Hexagonal MoTaTe4 from first principles

MoTaTe4 was modelled from MoReS4 (P-6m2; itself made from MoS2 by substitution) by replacing S by Te, then replacing Re by Ta.

Structure relaxed by rVV10 in the program VASP. Relaxed separately: LDA (our DFT code).

Computing times, on virtual CPUs of a shared Intel Xeon (Granite Rapids) server
Method | k-points | One run
rVV10 (VASP) | 11×11×3 | not given
LDA (our DFT code) | 11×11×3 | 25 s on 1 CPU
One run is the wall time to compute the 6-atom cell from scratch, at fixed geometry with those k-points, plus any analysis of its bands, orbitals and charges, which differs between methods.

The density of states is a broadened average over interpolated bands, and can be 20% or more from the value at the Fermi level itself. The geometry comes from the rVV10 functional, which tends to make lattice constants too large, by up to about 3%.

The crystal is hexagonal (P-6m2). Its primitive cell in JSON:
{"lattice_angstrom": [[3.676, 0.0, 0.0], [-1.838, 3.1835, 0.0], [0.0, 0.0, 14.1383]], "species": ["Te", "Te", "Te", "Te", "Mo", "Ta"], "fractional": [[0.6667, 0.3333, 0.3676], [0.3333, 0.6667, 0.1274], [0.6667, 0.3333, 0.6324], [0.3333, 0.6667, 0.8726], [0.6667, 0.3333, 0.0], [0.3333, 0.6667, 0.5]]}

Property | Method and value
Formation energy (eV/atom) | rVV10 gives −0.195, LDA gives −0.308
Volume per atom (Å³) | rVV10 gives 27.58, LDA gives 24.48
Density of states at E_F (states/eV per atom) | rVV10 gives 0.66, LDA gives 0.66

It has no band gap in rVV10, and the states at the Fermi level are mainly Ta d and Te p.

At 0 K, rVV10 in our DFT code finds no imaginary vibration at the zone centre.